Relaxed structures: LaCo2In2B

In LaCo2In2B, every Co atom was replaced by Fe, Ni, Rh or Pt. Each began in the structure of LaCo2In2B, and the atoms and the lattice relaxed within its symmetry.

LaCo2In2B (P4/mmm), spin-polarized, relaxed in SOGGA (VASP):
{"group": "P4/mmm", "cell": {"a": 4.075, "c": 6.02}, "sites": [["B", "1b", 0, 0, 0.5], ["Co", "2e", 0, 0.5, 0.5], ["In", "2h", 0.5, 0.5, 0.2417], ["La", "1a", 0, 0, 0]]}

LaFe2In2B (P4/mmm), relaxed in PBEsol (our DFT code):
{"group": "P4/mmm", "cell": {"a": 4.078, "c": 6.027}, "sites": [["B", "1b", 0, 0, 0.5], ["Fe", "2e", 0, 0.5, 0.5], ["In", "2h", 0.5, 0.5, 0.2406], ["La", "1a", 0, 0, 0]]}

LaFe2In2B (P4/mmm), relaxed in SOGGA (VASP):
{"group": "P4/mmm", "cell": {"a": 4.071, "c": 5.994}, "sites": [["B", "1b", 0, 0, 0.5], ["Fe", "2e", 0, 0.5, 0.5], ["In", "2h", 0.5, 0.5, 0.2404], ["La", "1a", 0, 0, 0]]}

LaFe2In2B (P4/mmm), relaxed in HSE06 (our DFT code):
{"group": "P4/mmm", "cell": {"a": 4.097, "c": 6.069}, "sites": [["B", "1b", 0, 0, 0.5], ["Fe", "2e", 0, 0.5, 0.5], ["In", "2h", 0.5, 0.5, 0.2429], ["La", "1a", 0, 0, 0]]}

LaNi2In2B (P4/mmm), unstable to distortion according to a learned potential, relaxed in PBEsol (our DFT code):
{"group": "P4/mmm", "cell": {"a": 4.135, "c": 5.989}, "sites": [["B", "1b", 0, 0, 0.5], ["In", "2h", 0.5, 0.5, 0.242], ["La", "1a", 0, 0, 0], ["Ni", "2e", 0, 0.5, 0.5]]}

LaNi2In2B (P4/mmm), unstable to distortion according to a learned potential, relaxed in SOGGA (VASP):
{"group": "P4/mmm", "cell": {"a": 4.126, "c": 5.955}, "sites": [["B", "1b", 0, 0, 0.5], ["In", "2h", 0.5, 0.5, 0.2418], ["La", "1a", 0, 0, 0], ["Ni", "2e", 0, 0.5, 0.5]]}

LaNi2In2B (P4/mmm), unstable to distortion according to a learned potential, relaxed in HSE06 (our DFT code):
{"group": "P4/mmm", "cell": {"a": 4.167, "c": 6.039}, "sites": [["B", "1b", 0, 0, 0.5], ["In", "2h", 0.5, 0.5, 0.2454], ["La", "1a", 0, 0, 0], ["Ni", "2e", 0, 0.5, 0.5]]}

LaRh2In2B (P4/mmm), relaxed in PBEsol (our DFT code):
{"group": "P4/mmm", "cell": {"a": 4.228, "c": 6.193}, "sites": [["B", "1b", 0, 0, 0.5], ["In", "2h", 0.5, 0.5, 0.2282], ["La", "1a", 0, 0, 0], ["Rh", "2e", 0, 0.5, 0.5]]}

LaRh2In2B (P4/mmm), relaxed in SOGGA (VASP):
{"group": "P4/mmm", "cell": {"a": 4.217, "c": 6.161}, "sites": [["B", "1b", 0, 0, 0.5], ["In", "2h", 0.5, 0.5, 0.2279], ["La", "1a", 0, 0, 0], ["Rh", "2e", 0, 0.5, 0.5]]}

LaRh2In2B (P4/mmm), relaxed in HSE06 (our DFT code):
{"group": "P4/mmm", "cell": {"a": 4.212, "c": 6.349}, "sites": [["B", "1b", 0, 0, 0.5], ["In", "2h", 0.5, 0.5, 0.2296], ["La", "1a", 0, 0, 0], ["Rh", "2e", 0, 0.5, 0.5]]}

LaPt2In2B (P4/mmm), unstable to distortion according to a learned potential, relaxed in PBEsol (our DFT code):
{"group": "P4/mmm", "cell": {"a": 4.398, "c": 5.966}, "sites": [["B", "1b", 0, 0, 0.5], ["In", "2h", 0.5, 0.5, 0.229], ["La", "1a", 0, 0, 0], ["Pt", "2e", 0, 0.5, 0.5]]}

LaPt2In2B (P4/mmm), unstable to distortion according to a learned potential, relaxed in SOGGA (VASP):
{"group": "P4/mmm", "cell": {"a": 4.384, "c": 5.941}, "sites": [["B", "1b", 0, 0, 0.5], ["In", "2h", 0.5, 0.5, 0.229], ["La", "1a", 0, 0, 0], ["Pt", "2e", 0, 0.5, 0.5]]}

LaPt2In2B (P4/mmm), unstable to distortion according to a learned potential, relaxed in HSE06 (our DFT code):
{"group": "P4/mmm", "cell": {"a": 4.424, "c": 6.013}, "sites": [["B", "1b", 0, 0, 0.5], ["In", "2h", 0.5, 0.5, 0.2308], ["La", "1a", 0, 0, 0], ["Pt", "2e", 0, 0.5, 0.5]]}

LaRh2In2B (P4/mmm), held on the lattice of LaCo2In2B, relaxed in r2SCAN (our DFT code):
{"group": "P4/mmm", "cell": {"a": 4.145, "c": 6.081}, "sites": [["B", "1b", 0, 0, 0.5], ["In", "2h", 0.5, 0.5, 0.2253], ["La", "1a", 0, 0, 0], ["Rh", "2e", 0, 0.5, 0.5]]}

LaRh2In2B (P4/mmm), held on the lattice of LaCo2In2B, relaxed in PBEsol (our DFT code):
{"group": "P4/mmm", "cell": {"a": 4.083, "c": 6.056}, "sites": [["B", "1b", 0, 0, 0.5], ["In", "2h", 0.5, 0.5, 0.2229], ["La", "1a", 0, 0, 0], ["Rh", "2e", 0, 0.5, 0.5]]}

LaRh2In2B (P4/mmm), held on the lattice of LaCo2In2B, relaxed in SOGGA (VASP):
{"group": "P4/mmm", "cell": {"a": 4.075, "c": 6.02}, "sites": [["B", "1b", 0, 0, 0.5], ["In", "2h", 0.5, 0.5, 0.2228], ["La", "1a", 0, 0, 0], ["Rh", "2e", 0, 0.5, 0.5]]}

LaRh2In2B (P4/mmm), held on the lattice of LaCo2In2B, relaxed in HSE06 (our DFT code):
{"group": "P4/mmm", "cell": {"a": 4.183, "c": 6.1}, "sites": [["B", "1b", 0, 0, 0.5], ["In", "2h", 0.5, 0.5, 0.2268], ["La", "1a", 0, 0, 0], ["Rh", "2e", 0, 0.5, 0.5]]}
